Relaxed structures: La3YIn4

In La3YIn4, every Y atom was replaced by Gd, Tb or Lu. Each began in the structure of La3YIn4, and the atoms and the lattice relaxed within its symmetry.

La3YIn4 (P4/mmm), relaxed in PBEsol (VASP):
{"group": "P4/mmm", "cell": {"a": 3.815, "c": 15.634}, "sites": [["In", "2h", 0.5, 0.5, 0.129], ["In", "2h", 0.5, 0.5, 0.3891], ["La", "1a", 0, 0, 0], ["La", "2g", 0, 0, 0.258], ["Y", "1b", 0, 0, 0.5]]}

La3LuIn4 (P4/mmm), relaxed in r2SCAN (VASP):
{"group": "P4/mmm", "cell": {"a": 3.832, "c": 15.959}, "sites": [["In", "2h", 0.5, 0.5, 0.1311], ["In", "2h", 0.5, 0.5, 0.3949], ["La", "1a", 0, 0, 0], ["La", "2g", 0, 0, 0.2615], ["Lu", "1b", 0, 0, 0.5]]}
